Relaxed structures: Cu2SiS3

In Cu2SiS3, a fraction x of the S atoms was replaced by Te. Every composition used one cell of 12 atoms with 6 of these sites, and the atoms and the lattice relaxed.

Cu2SiS3 (started in Imm2), relaxed in BEEF-vdW (VASP):
{"group": "Cm", "cell": {"a": 6.512, "b": 11.069, "c": 3.679, "beta": 124.39}, "sites": [["Cu", "4b", 0.499, 0.1634, 0.9993], ["S", "2a", 0.2178, 0, 0.7176], ["S", "4b", 0.2585, 0.3386, 0.7585], ["Si", "2a", 0.4653, 0.5, 0.9651]]}

Cu2SiS3 (Imm2), relaxed in HISS+SOC (our DFT code):
{"group": "Imm2", "cell": {"a": 3.599, "b": 10.973, "c": 5.364}, "sites": [["Cu", "4d", 0, 0.3365, 0.9967], ["S", "2b", 0, 0.5, 0.7154], ["S", "4d", 0, 0.1602, 0.7617], ["Si", "2a", 0, 0, 0.9659]]}

Cu2SiS3 (Imm2), relaxed in WC (SIESTA):
{"group": "Imm2", "cell": {"a": 3.652, "b": 10.907, "c": 5.251}, "sites": [["Cu", "4d", 0, 0.3372, 0.9999], ["S", "2b", 0, 0.5, 0.7255], ["S", "4d", 0, 0.1651, 0.7531], ["Si", "2a", 0, 0, 0.9668]]}

Cu2SiTeS2 (Cc), relaxed in PBEsol (our DFT code):
{"group": "Cc", "cell": {"a": 6.575, "b": 11.445, "c": 6.561, "beta": 108.39}, "sites": [["Cu", "4a", 0.2228, 0.1068, 0.9636], ["Cu", "4a", 0.2837, 0.4155, 0.0232], ["S", "4a", 0.3696, 0.4156, 0.3839], ["S", "4a", 0.3883, 0.2583, 0.8667], ["Si", "4a", 0.2567, 0.2608, 0.4978], ["Te", "4a", 0.3799, 0.081, 0.3639]]}

Cu2SiTeS2 (Cc), relaxed in HSE06 (our DFT code):
{"group": "Cc", "cell": {"a": 6.708, "b": 11.626, "c": 6.714, "beta": 111.83}, "sites": [["Cu", "4a", 0.2231, 0.1074, 0.9616], ["Cu", "4a", 0.2869, 0.4136, 0.0239], ["S", "4a", 0.3622, 0.4118, 0.3906], ["S", "4a", 0.3912, 0.257, 0.8624], ["Si", "4a", 0.2616, 0.259, 0.4923], ["Te", "4a", 0.3759, 0.0827, 0.3684]]}

Cu2SiTe2S (Cm), relaxed in r2SCAN (our DFT code):
{"group": "Cm", "cell": {"a": 6.89, "b": 12.125, "c": 4.053, "beta": 126.03}, "sites": [["Cu", "4b", 0.0228, 0.3516, 0.0227], ["S", "2a", 0.2732, 0.5, 0.2733], ["Si", "2a", 0.4809, 0.5, 0.981], ["Te", "4b", 0.2511, 0.1668, 0.2511]]}

Cu2SiTe2S (Cm), relaxed in PBEsol (our DFT code):
{"group": "Cm", "cell": {"a": 6.817, "b": 12.045, "c": 4.039, "beta": 126.3}, "sites": [["Cu", "4b", 0.0235, 0.3521, 0.0232], ["S", "2a", 0.2708, 0.5, 0.2709], ["Si", "2a", 0.4781, 0.5, 0.9783], ["Te", "4b", 0.253, 0.168, 0.2531]]}

Cu2SiTe2S (Cm), relaxed in BEEF-vdW (VASP):
{"group": "Cm", "cell": {"a": 7.013, "b": 12.33, "c": 4.098, "beta": 125.68}, "sites": [["Cu", "4b", 0.0224, 0.3527, 0.0219], ["S", "2a", 0.2781, 0.5, 0.2774], ["Si", "2a", 0.482, 0.5, 0.9836], ["Te", "4b", 0.2484, 0.1663, 0.2484]]}

Cu2SiTe2S (Cm), relaxed in r2SCAN+D4 (our DFT code):
{"group": "Cm", "cell": {"a": 6.857, "b": 12.075, "c": 4.037, "beta": 126.05}, "sites": [["Cu", "4b", 0.0229, 0.3518, 0.0228], ["S", "2a", 0.273, 0.5, 0.2735], ["Si", "2a", 0.4805, 0.5, 0.98], ["Te", "4b", 0.2513, 0.167, 0.2514]]}

Cu2SiTe2S (Cm), relaxed in HSE06 (our DFT code):
{"group": "Cm", "cell": {"a": 6.942, "b": 12.2, "c": 3.992, "beta": 125.09}, "sites": [["Cu", "4b", 0.478, 0.1465, 0.9783], ["S", "2a", 0.2224, 0, 0.7216], ["Si", "2a", 0.0083, 0, 0.0085], ["Te", "4b", 0.2558, 0.3334, 0.7558]]}

Cu2SiTe2S (Cm), relaxed in HISS+SOC (our DFT code):
{"group": "Cm", "cell": {"a": 6.928, "b": 12.189, "c": 3.954, "beta": 124.78}, "sites": [["Cu", "4b", 0.0226, 0.3536, 0.0226], ["S", "2a", 0.2775, 0.5, 0.2771], ["Si", "2a", 0.4948, 0.5, 0.9955], ["Te", "4b", 0.2421, 0.1663, 0.2421]]}

Cu2SiTe2S (Cm), relaxed in WC (SIESTA):
{"group": "Cm", "cell": {"a": 6.885, "b": 12.138, "c": 4.079, "beta": 126.29}, "sites": [["Cu", "4b", 0.0232, 0.3546, 0.0229], ["S", "2a", 0.2745, 0.5, 0.2744], ["Si", "2a", 0.4779, 0.5, 0.9785], ["Te", "4b", 0.2515, 0.1682, 0.2515]]}

Cu4Si2Te5S (Cm), relaxed in PBEsol (our DFT code):
{"group": "Cm", "cell": {"a": 6.991, "b": 12.236, "c": 6.995, "beta": 107.05}, "sites": [["Cu", "4b", 0.4909, 0.3548, 0.5134], ["Cu", "4b", 0.4999, 0.169, 0.9974], ["S", "2a", 0.3628, 0.5, 0.6381], ["Si", "2a", 0.0152, 0.5, 0.5166], ["Si", "2a", 0.4812, 0.5, 0.9839], ["Te", "2a", 0.3742, 0, 0.1229], ["Te", "4b", 0.3697, 0.1713, 0.6246], ["Te", "4b", 0.3719, 0.3339, 0.1347]]}

Cu4Si2Te5S (Cm), relaxed in HSE06 (our DFT code):
{"group": "Cm", "cell": {"a": 7.134, "b": 12.406, "c": 7.119, "beta": 109.88}, "sites": [["Cu", "4b", 0.002, 0.3316, 0.0021], ["Cu", "4b", 0.0079, 0.1439, 0.4865], ["S", "2a", 0.1423, 0, 0.3554], ["Si", "2a", 0.0232, 0, 0.0092], ["Si", "2a", 0.4907, 0, 0.4788], ["Te", "2a", 0.1264, 0.5, 0.8757], ["Te", "4b", 0.1247, 0.1643, 0.8707], ["Te", "4b", 0.1249, 0.3311, 0.3803]]}
